Relaxed structures: ZnSiAs2

In ZnSiAs2, one Zn atom in 10 was replaced by Mg, Pt or Pb. All runs used one cell of 40 atoms, in which the atoms and the lattice relaxed.

Mg substituting for Zn in ZnSiAs2 (I-42d), 1 in 10, relaxed in HSE06:
{"group": "I-4", "cell": {"a": 12.644, "c": 10.932}, "sites": [["As", "8g", 0.0443, 0.8533, 0.8755], ["As", "8g", 0.048, 0.3374, 0.621], ["As", "8g", 0.0536, 0.3569, 0.1245], ["As", "8g", 0.0545, 0.8469, 0.3736], ["As", "8g", 0.2428, 0.253, 0.8744], ["Mg", "2d", 0, 0.5, 0.75], ["Si", "2a", 0, 0, 0], ["Si", "2c", 0, 0.5, 0.25], ["Si", "8g", 0.0995, 0.1978, 0.7501], ["Si", "8g", 0.1002, 0.7017, 0.4988], ["Zn", "2b", 0, 0, 0.5], ["Zn", "8g", 0.1002, 0.7005, 0.0012], ["Zn", "8g", 0.1012, 0.2011, 0.2494]]}

Mg substituting for Zn in ZnSiAs2 (I-42d), 1 in 10, relaxed in PBEsol:
{"group": "I-4", "cell": {"a": 12.55, "c": 10.915}, "sites": [["As", "8g", 0.0466, 0.8523, 0.8756], ["As", "8g", 0.0494, 0.3381, 0.6198], ["As", "8g", 0.0522, 0.848, 0.3733], ["As", "8g", 0.0527, 0.3551, 0.1245], ["As", "8g", 0.2444, 0.252, 0.8741], ["Mg", "2d", 0, 0.5, 0.75], ["Si", "2a", 0, 0, 0], ["Si", "2c", 0, 0.5, 0.25], ["Si", "8g", 0.0992, 0.1974, 0.7501], ["Si", "8g", 0.1003, 0.702, 0.4985], ["Zn", "2b", 0, 0, 0.5], ["Zn", "8g", 0.1002, 0.7008, 0.0016], ["Zn", "8g", 0.1015, 0.2013, 0.2493]]}

Mg substituting for Zn in ZnSiAs2 (I-42d), 1 in 10, relaxed in r2SCAN:
{"group": "I-4", "cell": {"a": 12.59, "c": 10.929}, "sites": [["As", "8g", 0.0455, 0.8527, 0.8755], ["As", "8g", 0.0488, 0.338, 0.6204], ["As", "8g", 0.0531, 0.3559, 0.1245], ["As", "8g", 0.0533, 0.8475, 0.3735], ["As", "8g", 0.2437, 0.2525, 0.8742], ["Mg", "2d", 0, 0.5, 0.75], ["Si", "2a", 0, 0, 0], ["Si", "2c", 0, 0.5, 0.25], ["Si", "8g", 0.0994, 0.1977, 0.75], ["Si", "8g", 0.1002, 0.7018, 0.4987], ["Zn", "2b", 0, 0, 0.5], ["Zn", "8g", 0.1003, 0.7007, 0.0015], ["Zn", "8g", 0.1013, 0.2011, 0.2493]]}

Pt substituting for Zn in ZnSiAs2 (I-42d), 1 in 10, relaxed in HSE06:
{"group": "I-4", "cell": {"a": 12.691, "c": 10.735}, "sites": [["As", "8g", 0.0436, 0.8551, 0.8738], ["As", "8g", 0.0488, 0.3397, 0.6411], ["As", "8g", 0.0509, 0.8434, 0.3779], ["As", "8g", 0.0534, 0.3586, 0.1203], ["As", "8g", 0.2455, 0.249, 0.878], ["Pt", "2d", 0, 0.5, 0.75], ["Si", "2a", 0, 0, 0], ["Si", "2c", 0, 0.5, 0.25], ["Si", "8g", 0.0984, 0.6995, 0.5076], ["Si", "8g", 0.1038, 0.1912, 0.7526], ["Zn", "2b", 0, 0, 0.5], ["Zn", "8g", 0.0978, 0.6964, 0.9914], ["Zn", "8g", 0.102, 0.2037, 0.2477]]}

Pt substituting for Zn in ZnSiAs2 (I-42d), 1 in 10, relaxed in PBEsol:
{"group": "I-4", "cell": {"a": 12.594, "c": 10.726}, "sites": [["As", "8g", 0.0459, 0.8539, 0.874], ["As", "8g", 0.048, 0.8443, 0.3776], ["As", "8g", 0.0504, 0.3411, 0.6397], ["As", "8g", 0.0526, 0.3568, 0.1203], ["As", "8g", 0.2471, 0.2483, 0.8778], ["Pt", "2d", 0, 0.5, 0.75], ["Si", "2a", 0, 0, 0], ["Si", "2c", 0, 0.5, 0.25], ["Si", "8g", 0.0981, 0.6997, 0.5073], ["Si", "8g", 0.1036, 0.1905, 0.7522], ["Zn", "2b", 0, 0, 0.5], ["Zn", "8g", 0.0979, 0.6966, 0.9924], ["Zn", "8g", 0.1025, 0.2041, 0.2472]]}

Pt substituting for Zn in ZnSiAs2 (I-42d), 1 in 10, relaxed in r2SCAN:
{"group": "I-4", "cell": {"a": 12.638, "c": 10.74}, "sites": [["As", "8g", 0.0449, 0.8545, 0.874], ["As", "8g", 0.0495, 0.8441, 0.3775], ["As", "8g", 0.0497, 0.3404, 0.6396], ["As", "8g", 0.053, 0.3575, 0.1205], ["As", "8g", 0.2464, 0.2488, 0.8776], ["Pt", "2d", 0, 0.5, 0.75], ["Si", "2a", 0, 0, 0], ["Si", "2c", 0, 0.5, 0.25], ["Si", "8g", 0.0984, 0.6998, 0.5069], ["Si", "8g", 0.1035, 0.1911, 0.7523], ["Zn", "2b", 0, 0, 0.5], ["Zn", "8g", 0.098, 0.6968, 0.9923], ["Zn", "8g", 0.1021, 0.2038, 0.2475]]}

Pb substituting for Zn in ZnSiAs2 (I-42d), 1 in 10, relaxed in HSE06:
{"group": "I-4", "cell": {"a": 12.75, "c": 10.949}, "sites": [["As", "8g", 0.0463, 0.8539, 0.8761], ["As", "8g", 0.0518, 0.847, 0.371], ["As", "8g", 0.0539, 0.3227, 0.6066], ["As", "8g", 0.0547, 0.358, 0.1245], ["As", "8g", 0.2399, 0.2534, 0.8726], ["Pb", "2d", 0, 0.5, 0.75], ["Si", "2a", 0, 0, 0], ["Si", "2c", 0, 0.5, 0.25], ["Si", "8g", 0.0974, 0.1943, 0.7503], ["Si", "8g", 0.1008, 0.7042, 0.4963], ["Zn", "2b", 0, 0, 0.5], ["Zn", "8g", 0.0995, 0.7044, 0.0061], ["Zn", "8g", 0.1033, 0.2033, 0.2496]]}

Pb substituting for Zn in ZnSiAs2 (I-42d), 1 in 10, relaxed in PBEsol:
{"group": "I-4", "cell": {"a": 12.638, "c": 10.943}, "sites": [["As", "8g", 0.0486, 0.8529, 0.8761], ["As", "8g", 0.0499, 0.8483, 0.3713], ["As", "8g", 0.0537, 0.3557, 0.1251], ["As", "8g", 0.0553, 0.3242, 0.6054], ["As", "8g", 0.2418, 0.2525, 0.8725], ["Pb", "2d", 0, 0.5, 0.75], ["Si", "2a", 0, 0, 0], ["Si", "2c", 0, 0.5, 0.25], ["Si", "8g", 0.0972, 0.1943, 0.7505], ["Si", "8g", 0.1014, 0.7042, 0.4957], ["Zn", "2b", 0, 0, 0.5], ["Zn", "8g", 0.099, 0.7049, 0.0067], ["Zn", "8g", 0.1032, 0.2031, 0.2499]]}

Pb substituting for Zn in ZnSiAs2 (I-42d), 1 in 10, relaxed in r2SCAN:
{"group": "I-4", "cell": {"a": 12.691, "c": 10.952}, "sites": [["As", "8g", 0.0474, 0.8532, 0.8763], ["As", "8g", 0.0506, 0.8477, 0.3709], ["As", "8g", 0.0541, 0.3569, 0.1246], ["As", "8g", 0.0548, 0.3231, 0.6058], ["As", "8g", 0.2409, 0.253, 0.8723], ["Pb", "2d", 0, 0.5, 0.75], ["Si", "2a", 0, 0, 0], ["Si", "2c", 0, 0.5, 0.25], ["Si", "8g", 0.0972, 0.1942, 0.7502], ["Si", "8g", 0.1008, 0.7043, 0.4961], ["Zn", "2b", 0, 0, 0.5], ["Zn", "8g", 0.0996, 0.7046, 0.0066], ["Zn", "8g", 0.1033, 0.2031, 0.2494]]}
